Relaxed structures: Ag2Te

Biaxial strain was applied to Ag2Te in the (010) plane. Positive strain is tensile. The atoms and the rest of the lattice relaxed, so that the only stress is the imposed one.

Ag2Te (P21/c), -1.5% biaxial strain in the (010) plane, relaxed in PBEsol (VASP):
{"group": "P2_1/c", "cell": {"a": 7.715, "b": 4.485, "c": 8.849, "beta": 122.38}, "sites": [["Ag", "4e", 0.0353, 0.1212, 0.659], ["Ag", "4e", 0.3305, 0.6414, 0.8453], ["Te", "4e", 0.2772, 0.1408, 0.0348]]}

Ag2Te (P21/c), -1.5% biaxial strain in the (010) plane, relaxed in r2SCAN (VASP):
{"group": "P2_1/c", "cell": {"a": 7.869, "b": 4.581, "c": 8.915, "beta": 121.81}, "sites": [["Ag", "4e", 0.033, 0.1143, 0.6597], ["Ag", "4e", 0.3348, 0.6466, 0.8473], ["Te", "4e", 0.2733, 0.146, 0.0326]]}

Ag2Te (P21/c), -3% biaxial strain in the (010) plane, relaxed in PBEsol (VASP):
{"group": "P2_1/c", "cell": {"a": 7.598, "b": 4.572, "c": 8.715, "beta": 122.38}, "sites": [["Ag", "4e", 0.0365, 0.1199, 0.6592], ["Ag", "4e", 0.3296, 0.6426, 0.8452], ["Te", "4e", 0.2783, 0.1401, 0.0355]]}

Ag2Te (P21/c), -3% biaxial strain in the (010) plane, relaxed in r2SCAN (VASP):
{"group": "P2_1/c", "cell": {"a": 7.749, "b": 4.671, "c": 8.78, "beta": 121.81}, "sites": [["Ag", "4e", 0.0337, 0.1094, 0.6606], ["Ag", "4e", 0.3346, 0.6489, 0.848], ["Te", "4e", 0.274, 0.146, 0.034]]}

Ag2Te (P21/c), -4.5% biaxial strain in the (010) plane, relaxed in PBEsol (VASP):
{"group": "P2_1/c", "cell": {"a": 7.48, "b": 4.668, "c": 8.58, "beta": 122.38}, "sites": [["Ag", "4e", 0.0376, 0.1194, 0.6591], ["Ag", "4e", 0.3288, 0.6439, 0.8447], ["Te", "4e", 0.2794, 0.1392, 0.0362]]}

Ag2Te (P21/c), -4.5% biaxial strain in the (010) plane, relaxed in r2SCAN (VASP):
{"group": "P2_1/c", "cell": {"a": 7.629, "b": 4.784, "c": 8.644, "beta": 121.81}, "sites": [["Ag", "4e", 0.0354, 0.0968, 0.663], ["Ag", "4e", 0.3356, 0.6507, 0.8497], ["Te", "4e", 0.274, 0.147, 0.0361]]}

Ag2Te (P21/c), -4.5% biaxial strain in the (010) plane, other dimensions held, relaxed in PBEsol (VASP):
{"group": "P2_1/c", "cell": {"a": 7.48, "b": 4.405, "c": 8.58, "beta": 122.38}, "sites": [["Ag", "4e", 0.036, 0.1267, 0.658], ["Ag", "4e", 0.3285, 0.6429, 0.8441], ["Te", "4e", 0.2815, 0.1347, 0.038]]}

Ag2Te (P21/c), -4.5% biaxial strain in the (010) plane, other dimensions held, relaxed in r2SCAN (VASP):
{"group": "P2_1/c", "cell": {"a": 7.629, "b": 4.5, "c": 8.644, "beta": 121.81}, "sites": [["Ag", "4e", 0.0328, 0.1236, 0.6581], ["Ag", "4e", 0.3322, 0.6491, 0.8453], ["Te", "4e", 0.2774, 0.1398, 0.036]]}
